Crystal record: FeNi4 (Immm)

The starting structure is that of Ni (Fm-3m), with 1/5 of the Ni replaced by Fe in one ordered arrangement.

Method
The geometry is from LDA (GPAW, 600 eV cutoff) under symmetry constraints. Values from the machine-learned potential PET-OMat-S follow a separate relaxation.

Computing times, on virtual CPUs of a shared server
Method | k-points | One run
LDA (GPAW) | 16×16×16 | 28 min on 8 CPUs
PET-OMat-S | n/a | under 1 s on 1 CPU
One run is the wall time to compute the 5-atom cell from scratch, at fixed geometry with those k-points, plus any analysis of its bands, orbitals and charges, which differs between methods.

The density of states is a broadened average over interpolated bands, and can be 20% or more from the value at the Fermi level itself. Bulk FeNi4 was computed with parallel spins. At its relaxed geometry under LDA, one antiparallel start ends about 30 meV per magnetic atom higher, and no other order was tried.

Structure
The crystal is orthorhombic (Immm). Its primitive cell in fractional coordinates:
a, b, c = 2.427, 3.449, 6.433 Å; α, β, γ = 105.55°, 100.87°, 90°
Fe 0.5 0.5 0
Ni 0.9 0.9 0.8
Ni 0.2992 0.2992 0.5983
Ni 0.7008 0.7008 0.4017
Ni 0.1 0.1 0.2

Properties
Property | LDA | PET-OMat-S
Formation energy (eV/atom) | −0.028 | −0.040
Spin moment per atom (μB) | 0.97 | n/a
Volume per atom (Å³) | 10.18 | 10.95
Bulk modulus (GPa) | n/a | 181
Density of states at E_F (states/eV per atom) | 1.20 | n/a

It has no band gap in LDA, and the states at the Fermi level are mainly Ni d.

Experiment
The measured saturation moment per atom is 1.03 μB (quoted by Paradezhenko et al., 2021; on samples of about this composition whose sites are disordered; it includes the orbital moment), while LDA gives 0.97 μB.

Stability
At 0 K, PET-OMat-S finds no imaginary vibration in a supercell of 80 atoms.